Computed properties of Pb3Sn3Te5Se (C2/m)

Pb3Sn3Te5Se was modelled from PbSnTe2 (P-3m1; itself made from PbTe by substitution) by replacing 16.7% of the Te by Se in an ordered pattern.

We optimised the atoms and lattice with plane-wave PBEsol in VASP, keeping the symmetry. We then ran r2SCAN (VASP) on the result. For comparison we relaxed it with the machine-learned potential MACE-MPA-0.

Computing times, on virtual CPUs of a shared Intel Xeon server
Method | k-points | One run
PBEsol (VASP) | 4×4×4 | 4.7 min on 12 CPUs
r2SCAN (VASP) | 4×4×4 | 8.6 min on 16 CPUs
MACE-MPA-0 | n/a | under 1 s on 1 CPU
One run is the wall time to compute the 24-atom cell from scratch, at fixed geometry with those k-points, plus any analysis of its bands, orbitals and charges, which differs between methods.

Spin-orbit coupling is left out of the properties listed below, though the crystal holds Pb and Te.

data_Pb3Sn3Te5Se
_symmetry_space_group_name_H-M 'C2/m'
_symmetry_Int_Tables_number 12
_cell_length_a 44.406
_cell_length_b 4.467
_cell_length_c 7.717
_cell_angle_alpha 90
_cell_angle_beta 99.93
_cell_angle_gamma 90
loop_
_atom_site_label
_atom_site_fract_x
_atom_site_fract_y
_atom_site_fract_z
Sn1 0.0827 0 0.7576
Sn2 0.5835 0 0.2418
Sn3 0 0 0
Sn4 0 0.5 0.5
Se1 0.121 0 0.1217
Te1 0.3781 0 0.3783
Te2 0.2916 0 0.6264
Te3 0.7957 0 0.1274
Te4 0.4594 0 0.1263
Te5 0.0422 0 0.3761
Pb1 0.164 0 0.4844
Pb2 0.6615 0 0.0076
Pb3 0.2513 0 0.2426

At 0 K, MACE-MPA-0 finds it unstable, with imaginary vibration at the zone centre (down to 26i cm⁻¹). Its PBEsol energy of mixing from PbSnTe2 and PbSnSe2 in the P-3m1 structure is +6 meV/atom.

Property | PBEsol | MACE-MPA-0 | r2SCAN
Band gap (eV) | 0.11 | n/a | 0.34
Formation energy (eV/atom) | −0.352 | −0.386 | n/a
Volume per atom (Å³) | 31.41 | 33.21 | n/a
Bulk modulus (GPa) | n/a | 38 | n/a

The PBEsol gap is so narrow that the bands may be crossed or inverted.